Relaxed structures: FeCr2Se4

Biaxial strain was applied to FeCr2Se4 in the (010) plane. Positive strain is tensile. Indices refer to the conventional cell of the ordered crystal (C2/m). The atoms and the rest of the lattice relaxed, so that the only stress is the imposed one.

FeCr2Se4 (C2/m), relaxed in LDA (VASP):
{"group": "C2/m", "cell": {"a": 12.111, "b": 3.242, "c": 5.908, "beta": 115.69}, "sites": [["Cr", "4i", 0.2414, 0.5, 0.6852], ["Fe", "2a", 0, 0, 0], ["Se", "4i", 0.1004, 0, 0.4376], ["Se", "4i", 0.138, 0.5, 0.9762]]}

FeCr2Se4 (C2/m), relaxed in r2SCAN (VASP):
{"group": "C2/m", "cell": {"a": 12.414, "b": 3.338, "c": 6.03, "beta": 116.22}, "sites": [["Cr", "4i", 0.2426, 0.5, 0.6848], ["Fe", "2a", 0, 0, 0], ["Se", "4i", 0.1039, 0, 0.4399], ["Se", "4i", 0.1359, 0.5, 0.9768]]}

FeCr2Se4 (C2/m), -3% biaxial strain in the (010) plane, relaxed in LDA (VASP):
{"group": "C2/m", "cell": {"a": 11.748, "b": 3.339, "c": 5.731, "beta": 115.69}, "sites": [["Cr", "4i", 0.2402, 0.5, 0.6857], ["Fe", "2a", 0, 0, 0], ["Se", "4i", 0.0998, 0, 0.4432], ["Se", "4i", 0.1367, 0.5, 0.9762]]}

FeCr2Se4 (C2/m), -3% biaxial strain in the (010) plane, relaxed in r2SCAN (VASP):
{"group": "C2/m", "cell": {"a": 12.043, "b": 3.419, "c": 5.85, "beta": 116.22}, "sites": [["Cr", "4i", 0.2407, 0.5, 0.6856], ["Fe", "2a", 0, 0, 0], ["Se", "4i", 0.1027, 0, 0.444], ["Se", "4i", 0.1353, 0.5, 0.9759]]}

FeCr2Se4 (C2/m), -1.5% biaxial strain in the (010) plane, relaxed in LDA (VASP):
{"group": "C2/m", "cell": {"a": 11.93, "b": 3.286, "c": 5.82, "beta": 115.69}, "sites": [["Cr", "4i", 0.2409, 0.5, 0.6856], ["Fe", "2a", 0, 0, 0], ["Se", "4i", 0.0999, 0, 0.4401], ["Se", "4i", 0.1373, 0.5, 0.9759]]}

FeCr2Se4 (C2/m), -1.5% biaxial strain in the (010) plane, relaxed in r2SCAN (VASP):
{"group": "C2/m", "cell": {"a": 12.229, "b": 3.375, "c": 5.94, "beta": 116.22}, "sites": [["Cr", "4i", 0.2416, 0.5, 0.6855], ["Fe", "2a", 0, 0, 0], ["Se", "4i", 0.1032, 0, 0.4416], ["Se", "4i", 0.1356, 0.5, 0.9761]]}

FeCr2Se4 (C2/m), +1.5% biaxial strain in the (010) plane, relaxed in LDA (VASP):
{"group": "C2/m", "cell": {"a": 12.293, "b": 3.196, "c": 5.997, "beta": 115.69}, "sites": [["Cr", "4i", 0.2419, 0.5, 0.6842], ["Fe", "2a", 0, 0, 0], ["Se", "4i", 0.101, 0, 0.4352], ["Se", "4i", 0.1388, 0.5, 0.977]]}

FeCr2Se4 (C2/m), +1.5% biaxial strain in the (010) plane, relaxed in r2SCAN (VASP):
{"group": "C2/m", "cell": {"a": 12.602, "b": 3.302, "c": 6.121, "beta": 116.22}, "sites": [["Cr", "4i", 0.2435, 0.5, 0.6836], ["Fe", "2a", 0, 0, 0], ["Se", "4i", 0.1047, 0, 0.4386], ["Se", "4i", 0.1362, 0.5, 0.9782]]}

FeCr2Se4 (C2/m), +3% biaxial strain in the (010) plane, relaxed in LDA (VASP):
{"group": "C2/m", "cell": {"a": 12.475, "b": 3.151, "c": 6.086, "beta": 115.69}, "sites": [["Cr", "4i", 0.2425, 0.5, 0.6831], ["Fe", "2a", 0, 0, 0], ["Se", "4i", 0.1018, 0, 0.4332], ["Se", "4i", 0.1396, 0.5, 0.978]]}

FeCr2Se4 (C2/m), +3% biaxial strain in the (010) plane, relaxed in r2SCAN (VASP):
{"group": "C2/m", "cell": {"a": 12.788, "b": 3.269, "c": 6.212, "beta": 116.22}, "sites": [["Cr", "4i", 0.2444, 0.5, 0.6819], ["Fe", "2a", 0, 0, 0], ["Se", "4i", 0.1056, 0, 0.4377], ["Se", "4i", 0.1365, 0.5, 0.9805]]}

FeCr2Se4 (C2/m), +3% biaxial strain in the (010) plane, other dimensions held, relaxed in LDA (VASP):
{"group": "C2/m", "cell": {"a": 12.475, "b": 3.241, "c": 6.086, "beta": 115.69}, "sites": [["Cr", "4i", 0.2425, 0.5, 0.6834], ["Fe", "2a", 0, 0, 0], ["Se", "4i", 0.1031, 0, 0.4357], ["Se", "4i", 0.1386, 0.5, 0.9795]]}

FeCr2Se4 (C2/m), +3% biaxial strain in the (010) plane, other dimensions held, relaxed in r2SCAN (VASP):
{"group": "C2/m", "cell": {"a": 12.788, "b": 3.338, "c": 6.212, "beta": 116.22}, "sites": [["Cr", "4i", 0.2443, 0.5, 0.6824], ["Fe", "2a", 0, 0, 0], ["Se", "4i", 0.1068, 0, 0.4395], ["Se", "4i", 0.1359, 0.5, 0.981]]}
